Relaxed structures from a DFT study of Ti on Hf's site in HfSiO4 (I41/amd)

They can include metastable forms and reference structures, such as a clean host or a free molecule. Learned potentials proposed many of the starting structures, and made any amorphous part.

A periodic cell (Hf15O64Si16Ti, charge -2, net moment 2 μB), relaxed in HSE06:
96
Lattice="6.5812 -6.5812 5.9708 6.5812 6.5812 5.9708 -6.5812 -6.5812 5.9708" pbc="T T T"
O -1.222 -1.641 2.666
O 1.222 -1.641 2.667
Si 0 -1.64 3.729
Hf 3.292 1.644 3.728
O 3.299 -2.859 4.14
O 3.291 -0.437 4.148
O 0 -2.855 4.803
O 0 -0.42 4.794
Hf -0.001 -4.931 5.226
Si 3.296 -1.651 5.236
O -4.49 -4.953 5.628
O 4.49 -4.953 5.627
O -2.073 -4.934 5.649
O 2.074 -4.934 5.648
O 2.075 1.639 5.644
O 4.494 1.655 5.63
O 4.456 -1.663 6.335
O 2.043 -1.648 6.273
Si -3.292 -4.939 6.716
Si 3.293 -4.939 6.715
Hf -0.001 -1.642 6.72
Si 3.293 1.643 6.715
Hf 6.583 4.949 6.702
Ti 6.582 -1.55 6.845
O 0.001 -6.139 7.132
O 6.581 -3.774 7.073
O 0.001 -3.724 7.135
O 6.581 0.543 7.111
O 6.581 -6.188 7.17
O 6.582 2.932 7.166
O -3.299 -6.155 7.788
O 3.299 -6.154 7.788
O -3.28 -3.738 7.8
O 3.28 -3.738 7.8
O 3.302 0.437 7.793
O 3.29 2.859 7.786
Hf -3.285 -8.228 8.212
Hf 3.286 -8.227 8.215
Si 0 -4.935 8.216
Si 6.582 -4.922 8.187
Hf 3.335 -1.651 8.186
Si 6.582 1.696 8.211
O -1.215 -8.196 8.594
O 1.215 -8.196 8.593
O -1.216 -1.646 8.621
O 1.216 -1.646 8.62
O 5.315 -1.653 8.747
O 7.849 -1.653 8.747
O -1.222 -4.935 9.274
O 1.223 -4.935 9.274
O 5.372 -4.921 9.285
O 7.791 -4.921 9.286
O 5.37 1.671 9.298
O 7.793 1.671 9.299
Si 0 -8.24 9.697
Hf 3.291 -4.937 9.702
Si 0 -1.653 9.7
Si 6.582 -1.642 9.726
Hf 3.284 1.638 9.703
Hf 9.879 1.638 9.699
O 3.283 -9.441 10.111
O 3.291 -7.017 10.118
O 3.266 -2.873 10.131
O 9.897 -2.873 10.131
O 3.279 -0.427 10.127
O 9.884 -0.428 10.127
O 0 -9.586 10.533
O 0 -7.003 10.713
O 0 -2.873 10.771
O 6.582 -2.855 10.818
O 0 -0.441 10.782
O 6.582 -0.422 10.807
Hf 0.001 -11.473 11.209
Si 3.286 -8.232 11.207
Hf 0.001 -4.996 11.216
Hf 6.58 -4.931 11.189
Si 3.286 -1.649 11.187
Si 9.877 -1.649 11.188
O 2.087 -4.927 11.602
O 4.507 -4.942 11.616
O 4.539 -8.23 12.243
O 2.126 -8.245 12.304
O 2.083 -1.644 12.274
O 4.501 -1.648 12.262
O 8.662 -1.649 12.262
O 11.08 -1.644 12.275
Si 3.289 -4.939 12.686
Hf 6.581 -1.641 12.698
O 6.582 -6.147 13.081
O 6.582 -3.728 13.123
O 3.28 -6.145 13.764
O 3.292 -3.722 13.757
Hf 3.247 -8.232 14.154
Si 6.582 -4.955 14.185
O 5.347 -5.01 15.225
O 7.816 -5.01 15.224

A periodic cell (Hf15O64Si16Ti, charge +1, net moment 1 μB), relaxed in HSE06:
96
Lattice="6.5812 -6.5812 5.9708 6.5812 6.5812 5.9708 -6.5812 -6.5812 5.9708" pbc="T T T"
O 1.211 -1.645 2.65
O -1.21 -1.645 2.65
Si 0 -1.641 3.731
Hf 3.285 1.638 3.729
O 3.322 -2.863 4.153
O 3.322 -0.434 4.155
O 0 -2.86 4.807
O 0 -0.431 4.812
Hf 0.001 -4.943 5.242
Si 3.357 -1.649 5.23
O -4.51 -4.941 5.641
O -2.081 -4.94 5.638
O 2.081 -4.94 5.638
O 4.511 -4.941 5.641
O 2.094 1.645 5.63
O 4.542 1.611 5.677
O 4.604 -1.656 6.295
O 2.136 -1.649 6.306
Si -3.293 -4.942 6.717
Si 3.294 -4.942 6.717
Ti 6.581 -1.816 6.706
Hf 0.001 -1.637 6.705
Si 3.295 1.64 6.721
Hf 6.581 4.958 6.708
O 0 -6.146 7.125
O 6.582 -6.11 7.12
O 0 -3.72 7.122
O 6.582 -3.671 7.134
O 6.582 2.839 7.107
O 6.582 0.364 7.223
O -3.291 -6.151 7.8
O 3.292 -6.151 7.8
O -3.302 -3.728 7.792
O 3.302 -3.728 7.791
O 3.294 0.427 7.796
O 3.286 2.855 7.796
Hf -3.282 -8.232 8.215
Hf 3.282 -8.232 8.213
Si 0 -4.931 8.197
Si 6.582 -4.915 8.213
Hf 3.3 -1.65 8.209
Si 6.581 1.728 8.257
O -1.204 -8.222 8.648
O 1.205 -8.222 8.649
O 5.394 -1.656 8.561
O 7.768 -1.655 8.56
O -1.213 -1.639 8.608
O 1.213 -1.639 8.609
O -1.208 -4.932 9.281
O 1.209 -4.932 9.281
O 5.368 -4.923 9.28
O 7.795 -4.923 9.28
O 5.355 1.659 9.275
O 7.808 1.658 9.274
Si 0 -8.204 9.742
Hf 3.296 -4.943 9.698
Si 0 -1.637 9.685
Si 6.581 -1.64 9.672
Hf 3.271 1.641 9.703
Hf 9.892 1.641 9.705
O 3.26 -9.444 10.124
O 3.26 -7.015 10.125
O 3.291 -2.865 10.12
O 9.872 -2.866 10.121
O 3.308 -0.441 10.116
O 9.856 -0.44 10.115
O 6.581 -0.424 10.748
O 0 -9.419 10.838
O 0 -7.013 10.841
O 0 -2.849 10.763
O 6.582 -2.849 10.757
O 0 -0.429 10.771
Hf 0.001 -4.915 11.139
Hf 0 -11.526 11.174
Si 3.225 -8.23 11.202
Hf 6.583 -4.924 11.194
Si 3.294 -1.65 11.199
Si 9.869 -1.65 11.198
O 2.042 -4.97 11.646
O 4.489 -4.936 11.6
O 1.977 -8.238 12.267
O 4.445 -8.23 12.277
O 2.075 -1.645 12.27
O 4.507 -1.647 12.279
O 8.656 -1.647 12.279
O 11.088 -1.645 12.269
Si 3.288 -4.941 12.691
Hf 6.582 -1.648 12.688
O 6.582 -6.143 13.094
O 6.582 -3.721 13.093
O 3.287 -6.153 13.767
O 3.296 -3.727 13.766
Hf 3.281 -8.231 14.181
Si 6.582 -4.932 14.169
O 5.375 -4.927 15.255
O 7.788 -4.927 15.255

A periodic cell (Hf15O64Si16Ti, charge +2), relaxed in DD-RSH-CAM:
96
Lattice="6.5812 -6.5812 5.9708 6.5812 6.5812 5.9708 -6.5812 -6.5812 5.9708" pbc="T T T"
O -1.19 -1.662 2.655
O 1.214 -1.641 2.683
Si -0.004 -1.655 3.745
Hf 3.295 1.631 3.745
O 3.32 -2.838 4.162
O 3.312 -0.441 4.175
O -0.027 -2.845 4.843
O -0.034 -0.466 4.84
Hf -0.007 -4.948 5.22
Si 3.329 -1.645 5.236
O -2.097 -4.91 5.648
O 2.081 -4.892 5.63
O 4.496 -4.919 5.636
O 2.099 1.636 5.648
O 4.517 1.618 5.644
O -4.509 -4.895 5.661
O 2.132 -1.653 6.327
O 4.584 -1.617 6.298
Si -3.297 -4.908 6.734
Si 3.289 -4.908 6.705
Hf 0.069 -1.663 6.708
Si 3.309 1.631 6.722
Hf 6.614 4.945 6.755
Ti 6.353 -1.733 6.935
O 0.032 -6.152 7.124
O 6.584 -6.089 7.129
O 6.513 0.343 7.112
O 6.591 2.801 7.127
O -0.025 -3.73 7.159
O 6.565 -3.623 7.191
O -3.281 -6.125 7.806
O 3.286 -6.119 7.763
O -3.317 -3.709 7.827
O 3.313 -3.699 7.789
O 3.297 0.423 7.799
O 3.324 2.839 7.792
Hf -3.273 -8.214 8.227
Hf 3.321 -8.222 8.157
Si 0.013 -4.958 8.214
Si 6.588 -4.899 8.221
Si 6.562 1.571 8.192
Hf 3.264 -1.628 8.262
O 7.793 -1.652 8.52
O 1.237 -8.367 8.565
O -1.168 -1.652 8.604
O 1.218 -1.656 8.629
O 5.412 -1.665 8.623
O -1.167 -8.145 8.694
O -1.163 -5.023 9.332
O 1.217 -4.921 9.294
O 5.386 -4.913 9.292
O 7.79 -4.937 9.295
O 5.37 1.619 9.287
O 7.767 1.613 9.272
Si 0.074 -8.426 9.651
Hf 3.306 -4.896 9.685
Si 6.656 -1.655 9.691
Si 0.019 -1.649 9.708
Hf 3.286 1.653 9.709
Hf 9.86 1.666 9.699
O 3.295 -6.976 10.015
O 3.183 -9.407 10.1
O 3.309 -2.825 10.133
O 3.3 -0.433 10.136
O 9.919 -2.848 10.155
O 9.898 -0.438 10.151
O -0.108 -9.521 10.765
O 0.563 -7.203 10.801
O 6.639 -2.853 10.761
O 0.013 -2.85 10.79
O 0.013 -0.461 10.788
O 6.627 -0.452 10.752
Si 3.112 -8.144 11.061
Hf -0.014 -11.55 11.179
Hf 0.027 -4.856 11.218
Hf 6.583 -4.944 11.204
Si 3.312 -1.63 11.223
Si 9.909 -1.641 11.226
O 4.495 -4.955 11.619
O 2.091 -4.935 11.622
O 1.483 -7.832 11.692
O 4.036 -8.206 12.336
O 2.103 -1.637 12.294
O 4.52 -1.637 12.295
O 8.693 -1.641 12.269
O 11.116 -1.64 12.285
Si 3.296 -4.94 12.704
Hf 6.604 -1.653 12.669
O 6.588 -6.176 13.102
O 6.553 -3.752 13.1
O 3.246 -6.146 13.787
O 3.308 -3.724 13.775
Si 6.573 -4.966 14.174
Hf 3.358 -8.214 14.324
O 5.366 -4.995 15.242
O 7.78 -4.954 15.251

A periodic cell (Hf15O64Si16Ti), relaxed in DD-RSH-CAM:
96
Lattice="6.5812 -6.5812 5.9708 6.5812 6.5812 5.9708 -6.5812 -6.5812 5.9708" pbc="T T T"
O -1.204 -1.647 2.653
O 1.204 -1.647 2.654
Si 0 -1.646 3.731
Hf 3.288 1.644 3.729
O 3.317 -2.85 4.158
O 3.317 -0.442 4.157
O 0 -2.85 4.809
O 0 -0.442 4.809
Hf 0 -4.944 5.216
Si 3.352 -1.646 5.237
O -4.495 -4.936 5.642
O -2.085 -4.938 5.64
O 2.086 -4.938 5.639
O 4.494 -4.937 5.642
O 2.086 1.645 5.639
O 4.496 1.644 5.641
O 2.136 -1.646 6.306
O 4.585 -1.646 6.3
Si -3.29 -4.937 6.717
Si 3.29 -4.937 6.717
Hf 0 -1.645 6.716
Ti 6.583 -1.645 6.716
Si 3.29 1.645 6.715
Hf 6.584 4.937 6.718
O 0 -6.143 7.128
O 6.581 -6.092 7.127
O 0 -3.732 7.134
O 6.581 -3.643 7.132
O 6.581 0.35 7.134
O 6.581 2.8 7.127
O -3.289 -6.143 7.792
O 3.29 -6.142 7.794
O -3.29 -3.732 7.79
O 3.291 -3.732 7.791
O 3.292 0.441 7.79
O 3.291 2.849 7.793
Hf -3.284 -8.228 8.218
Hf 3.283 -8.228 8.219
Si 0 -4.939 8.207
Si 6.581 -4.875 8.196
Hf 3.312 -1.646 8.206
Si 6.582 1.583 8.197
O -1.199 -8.226 8.643
O 1.199 -8.227 8.643
O -1.206 -1.647 8.624
O 1.207 -1.647 8.623
O 5.395 -1.645 8.578
O 7.767 -1.645 8.577
O -1.203 -4.946 9.286
O 1.203 -4.946 9.285
O 5.377 -4.911 9.275
O 7.785 -4.911 9.276
O 5.378 1.619 9.275
O 7.785 1.619 9.276
Si 0 -8.228 9.732
Hf 3.291 -4.936 9.704
Si 0.001 -1.646 9.701
Si 6.581 -1.646 9.671
Hf 3.289 1.644 9.703
Hf 9.873 1.645 9.699
O 3.266 -9.432 10.128
O 3.266 -7.023 10.128
O 3.299 -2.85 10.117
O 9.864 -2.849 10.118
O 3.3 -0.442 10.118
O 9.864 -0.443 10.118
O 0 -9.414 10.825
O 0 -7.044 10.828
O 0 -2.853 10.78
O 6.582 -2.844 10.761
O 0 -0.44 10.78
O 6.582 -0.448 10.761
Hf 0.001 -11.498 11.2
Si 3.23 -8.228 11.206
Hf 0.003 -4.958 11.2
Hf 6.581 -4.929 11.185
Si 3.293 -1.646 11.194
Si 9.87 -1.646 11.195
O 2.087 -4.938 11.614
O 4.496 -4.936 11.611
O 1.997 -8.228 12.269
O 4.446 -8.228 12.276
O 2.088 -1.646 12.27
O 4.496 -1.646 12.274
O 8.668 -1.646 12.276
O 11.077 -1.646 12.27
Si 3.292 -4.937 12.688
Hf 6.581 -1.648 12.687
O 6.582 -6.141 13.104
O 6.582 -3.732 13.1
O 3.29 -6.143 13.761
O 3.292 -3.731 13.764
Hf 3.269 -8.228 14.173
Si 6.581 -4.935 14.179
O 5.378 -4.928 15.257
O 7.785 -4.928 15.256

A periodic cell (Hf15O64Si16Ti, charge -1, net moment 1 μB), relaxed in DD-RSH-CAM:
96
Lattice="6.5812 -6.5812 5.9708 6.5812 6.5812 5.9708 -6.5812 -6.5812 5.9708" pbc="T T T"
O -1.207 -1.646 2.658
O 1.208 -1.646 2.659
Si 0 -1.646 3.731
Hf 3.293 1.646 3.729
O 3.292 -2.85 4.147
O 3.291 -0.442 4.147
O 0 -2.853 4.804
O 0 -0.439 4.804
Hf -0.001 -4.94 5.218
Si 3.304 -1.646 5.232
O -4.487 -4.944 5.639
O -2.081 -4.937 5.645
O 2.082 -4.937 5.644
O 4.488 -4.944 5.638
O 2.082 1.645 5.644
O 4.488 1.652 5.638
O 2.077 -1.646 6.289
O 4.487 -1.646 6.311
Si -3.288 -4.939 6.717
Si 3.289 -4.939 6.716
Hf 0 -1.646 6.725
Ti 6.582 -1.646 6.716
Si 3.288 1.647 6.716
Hf 6.583 4.935 6.707
O 6.581 -6.151 7.144
O 0.001 -6.143 7.135
O 0.001 -3.735 7.135
O 6.581 -3.74 7.122
O 6.581 0.448 7.122
O 6.581 2.859 7.144
O -3.29 -6.147 7.789
O 3.29 -6.146 7.789
O -3.283 -3.74 7.795
O 3.284 -3.74 7.795
O 3.284 0.448 7.795
O 3.29 2.854 7.789
Hf -3.288 -8.228 8.214
Hf 3.288 -8.227 8.216
Si 0 -4.939 8.213
Si 6.582 -4.924 8.201
Hf 3.329 -1.646 8.187
Si 6.582 1.632 8.201
O -1.203 -8.228 8.626
O 1.203 -8.228 8.626
O -1.208 -1.646 8.626
O 1.209 -1.646 8.626
O 5.369 -1.646 8.635
O 7.794 -1.646 8.635
O -1.208 -4.942 9.282
O 1.209 -4.942 9.281
O 5.377 -4.936 9.285
O 7.786 -4.936 9.286
O 5.377 1.644 9.285
O 7.786 1.644 9.286
Si 0 -8.228 9.718
Hf 3.289 -4.935 9.703
Si 0 -1.646 9.702
Si 6.581 -1.646 9.686
Hf 3.289 1.643 9.703
Hf 9.874 1.643 9.7
O 3.291 -9.432 10.118
O 3.291 -7.023 10.118
O 3.296 -2.855 10.122
O 9.867 -2.855 10.122
O 3.296 -0.437 10.122
O 9.867 -0.438 10.122
O 0 -9.44 10.768
O 0 -7.015 10.768
O 0 -2.855 10.778
O 6.582 -2.849 10.777
O 0 -0.438 10.778
O 6.582 -0.443 10.777
Hf 0.001 -11.48 11.218
Si 3.278 -8.227 11.202
Hf 0.001 -4.975 11.218
Hf 6.581 -4.934 11.188
Si 3.293 -1.646 11.19
Si 9.87 -1.646 11.19
O 2.094 -4.93 11.609
O 4.5 -4.937 11.615
O 2.094 -8.227 12.281
O 4.505 -8.227 12.259
O 2.09 -1.646 12.268
O 4.497 -1.646 12.269
O 8.666 -1.646 12.269
O 11.074 -1.646 12.269
Si 3.293 -4.935 12.687
Hf 6.581 -1.646 12.687
O 6.582 -6.138 13.106
O 6.582 -3.731 13.105
O 3.298 -6.134 13.765
O 3.291 -3.727 13.76
Hf 3.253 -8.228 14.155
Si 6.581 -4.935 14.184
O 5.373 -4.932 15.253
O 7.791 -4.932 15.252

A periodic cell (Hf15O64Si16Ti, charge -2, net moment 2 μB), relaxed in DD-RSH-CAM:
96
Lattice="6.5812 -6.5812 5.9708 6.5812 6.5812 5.9708 -6.5812 -6.5812 5.9708" pbc="T T T"
O -1.214 -1.642 2.668
O 1.214 -1.642 2.669
Si 0 -1.64 3.729
Hf 3.293 1.644 3.728
O 3.29 -2.852 4.139
O 3.285 -0.444 4.147
O 0.001 -2.848 4.802
O 0 -0.428 4.793
Hf -0.001 -4.93 5.227
Si 3.28 -1.652 5.233
O -4.483 -4.949 5.631
O 2.081 -4.934 5.65
O 4.483 -4.949 5.63
O 2.083 1.639 5.645
O 4.487 1.651 5.633
O -2.08 -4.934 5.651
O 4.427 -1.667 6.331
O 2.038 -1.648 6.271
Si -3.291 -4.94 6.716
Si 3.292 -4.94 6.715
Hf -0.001 -1.642 6.724
Si 3.293 1.642 6.714
Hf 6.583 4.948 6.701
Ti 6.582 -1.548 6.83
O 0.001 -6.131 7.135
O 6.581 -3.798 7.082
O 0.001 -3.731 7.137
O 6.581 0.558 7.115
O 6.581 -6.191 7.172
O 6.581 2.93 7.17
O -3.298 -6.148 7.786
O 3.298 -6.147 7.786
O -3.281 -3.746 7.799
O 3.281 -3.746 7.799
O 3.3 0.444 7.792
O 3.29 2.851 7.784
Hf -3.288 -8.228 8.209
Hf 3.288 -8.228 8.213
Si 0 -4.934 8.216
Si 6.582 -4.937 8.191
Hf 3.338 -1.652 8.187
Si 6.582 1.702 8.213
O -1.209 -8.199 8.59
O 1.209 -8.199 8.589
O -1.208 -1.646 8.624
O 1.208 -1.646 8.623
O 5.318 -1.643 8.76
O 7.846 -1.643 8.761
O -1.215 -4.934 9.272
O 1.216 -4.934 9.272
O 5.379 -4.928 9.286
O 7.784 -4.928 9.287
O 5.377 1.673 9.297
O 7.786 1.673 9.299
Si 0 -8.239 9.688
Hf 3.289 -4.937 9.703
Si 0.001 -1.652 9.701
Si 6.582 -1.64 9.731
Hf 3.283 1.636 9.703
Hf 9.88 1.637 9.699
O 3.292 -9.434 10.11
O 3.297 -7.025 10.118
O 3.268 -2.867 10.133
O 9.895 -2.866 10.133
O 3.277 -0.433 10.13
O 9.887 -0.434 10.13
O 0 -9.577 10.528
O 0 -7.003 10.696
O 0 -2.864 10.769
O 6.582 -2.849 10.819
O 0 -0.447 10.781
O 6.582 -0.428 10.812
Hf 0.002 -11.467 11.21
Si 3.302 -8.233 11.203
Hf 0.002 -4.997 11.214
Hf 6.58 -4.932 11.191
Si 3.286 -1.648 11.187
Si 9.877 -1.648 11.188
O 2.094 -4.93 11.604
O 4.499 -4.942 11.618
O 4.544 -8.229 12.241
O 2.154 -8.248 12.301
O 2.089 -1.645 12.272
O 4.492 -1.649 12.259
O 8.671 -1.649 12.261
O 11.074 -1.645 12.273
Si 3.289 -4.939 12.686
Hf 6.58 -1.641 12.696
O 6.582 -6.139 13.084
O 6.582 -3.736 13.123
O 3.281 -6.138 13.763
O 3.292 -3.73 13.754
Hf 3.245 -8.233 14.154
Si 6.581 -4.954 14.185
O 5.355 -5.002 15.224
O 7.808 -5.002 15.224

A periodic cell (Hf15O64Si16Ti, charge +1, net moment 1 μB), relaxed in DD-RSH-CAM:
96
Lattice="6.5812 -6.5812 5.9708 6.5812 6.5812 5.9708 -6.5812 -6.5812 5.9708" pbc="T T T"
O -1.203 -1.645 2.653
O 1.203 -1.645 2.653
Si 0 -1.639 3.732
Hf 3.285 1.637 3.729
O 3.324 -2.854 4.155
O 3.326 -0.443 4.159
O 0 -2.847 4.808
O 0 -0.437 4.812
Hf 0 -4.939 5.25
Si 3.361 -1.651 5.233
O -4.505 -4.942 5.642
O -2.091 -4.942 5.641
O 2.091 -4.942 5.641
O 4.505 -4.942 5.642
O 2.104 1.644 5.633
O 4.536 1.617 5.675
O 4.604 -1.664 6.291
O 2.151 -1.647 6.309
Si -3.296 -4.943 6.717
Si 3.296 -4.943 6.717
Ti 6.582 -1.857 6.705
Hf 0 -1.634 6.703
Si 3.3 1.641 6.719
Hf 6.582 4.96 6.71
O 0 -6.138 7.124
O 6.582 -6.106 7.119
O 0 -3.727 7.123
O 6.582 -3.691 7.138
O 6.582 2.833 7.107
O 6.582 0.379 7.242
O -3.294 -6.144 7.798
O 3.294 -6.144 7.798
O -3.304 -3.738 7.791
O 3.304 -3.738 7.791
O 3.311 0.437 7.795
O 3.29 2.847 7.793
Hf -3.28 -8.231 8.218
Hf 3.28 -8.231 8.218
Si 0 -4.93 8.194
Si 6.582 -4.926 8.216
Hf 3.305 -1.654 8.207
Si 6.582 1.761 8.276
O 5.402 -1.668 8.562
O 7.761 -1.668 8.562
O -1.204 -1.638 8.607
O 1.205 -1.638 8.607
O -1.196 -8.222 8.651
O 1.197 -8.222 8.651
O -1.203 -4.928 9.272
O 1.203 -4.928 9.272
O 5.377 -4.929 9.28
O 7.786 -4.929 9.28
O 5.362 1.677 9.283
O 7.801 1.676 9.283
Si 0 -8.199 9.742
Hf 3.297 -4.944 9.699
Si 0 -1.637 9.681
Si 6.581 -1.646 9.67
Hf 3.269 1.645 9.706
Hf 9.894 1.645 9.706
O 3.258 -9.435 10.126
O 3.256 -7.024 10.129
O 3.29 -2.857 10.121
O 9.873 -2.858 10.121
O 3.308 -0.447 10.115
O 9.855 -0.447 10.115
O 6.581 -0.431 10.741
O 0 -9.412 10.837
O 0 -7.01 10.831
O 0 -2.839 10.76
O 6.582 -2.842 10.759
O 0 -0.438 10.767
Hf 0 -4.908 11.113
Hf 0 -11.532 11.17
Si 3.221 -8.232 11.204
Hf 6.582 -4.924 11.196
Si 3.294 -1.65 11.196
Si 9.869 -1.65 11.196
O 2.046 -4.964 11.645
O 4.478 -4.937 11.603
O 1.978 -8.245 12.262
O 4.431 -8.228 12.28
O 2.083 -1.643 12.265
O 4.498 -1.647 12.277
O 8.665 -1.646 12.277
O 11.08 -1.643 12.265
Si 3.282 -4.94 12.689
Hf 6.582 -1.649 12.689
O 6.582 -6.134 13.096
O 6.582 -3.728 13.094
O 3.271 -6.145 13.765
O 3.292 -3.735 13.764
Hf 3.277 -8.236 14.177
Si 6.582 -4.931 14.17
O 5.383 -4.929 15.253
O 7.78 -4.929 15.254
